Crystal record: CsScSeTe (R3m)

CsScSeTe was modelled from KScSeTe (R3m) by replacing K by Cs.

Method
The geometry is from r2SCAN (VASP, 520 eV cutoff) under symmetry constraints. Single-point runs followed with the hybrid HSE06 (VASP).

Computing times, on virtual CPUs of a shared Intel Xeon server
Method | k-points | One run
r2SCAN (VASP) | 9×9×9 | not given
TPSS (VASP) | 9×9×9 | not given
TASK (GPAW) | 9×9×9 | 11 min on 2 CPUs
PBE0-1/3 (VASP) | 5×5×5 | not given
HSE06 (VASP) | 5×5×5 | not given
One run is the wall time to compute the 4-atom cell from scratch, at fixed geometry with those k-points, plus any analysis of its bands, orbitals and charges, which differs between methods.

Spin-orbit coupling is left out of the gap, though the crystal holds Te. A mobility here is the drift mobility that phonons alone allow, with no impurities, defects or alloy disorder; a Hall mobility can be 0.6 to 2 times that. It is from the Boltzmann equation at the r2SCAN geometry, with bands fitted to a separate HSE06 run and spin–orbit coupling added. The phonons and couplings are PBEsol's, as the program for them takes no meta-GGA. The phonons are adjusted to match the speeds of sound and zone-centre vibrations of r2SCAN (VASP), and PBEsol's permittivity is lowered by a rule tuned to measured ones. In tests with r2SCAN the mobility was 0.7 to 1.2 times the highest measured one for the purest crystals (Si, Ge, GaAs and InP). Across 33 crystals this ratio was typically 1.3, as it was with PBEsol, and between 0.8 and 5 in four cases out of five. A change of under about 10% can be numerical.

Structure
{"space_group": "R3m (No. 160, hexagonal axes)", "abc_angstrom": [4.196, 4.196, 25.765], "angles": [90, 90, 120], "sites": [["Cs", "3a", 0, 0, 0.0007], ["Sc", "3a", 0, 0, 0.5109], ["Se", "3a", 0, 0, 0.2315], ["Te", "3a", 0, 0, 0.7791]]}

Stability
At 0 K, r2SCAN finds no imaginary vibration at the zone centre.

Properties
Property | Method and value
Band gap (eV) | r2SCAN gives 1.19, HSE06 gives 1.65
Formation energy (eV/atom) | r2SCAN gives −1.644
Volume per atom (Å³) | r2SCAN gives 32.73
Electron mobility at 300 K (mean over directions), in cm²/(V s) | r2SCAN gives 37.0

In r2SCAN the gap is indirect; the valence edge is mainly Te p and Se p; the conduction edge is mainly Sc d. PBE0-1/3 typically makes a semiconductor's gap 1.1 eV too wide. The hybrid PBE0-1/3 in the program VASP disagrees on the band gap, giving 2.86 eV. PBEsol in the program Quantum ESPRESSO disagrees on the band gap, giving 0.66 eV.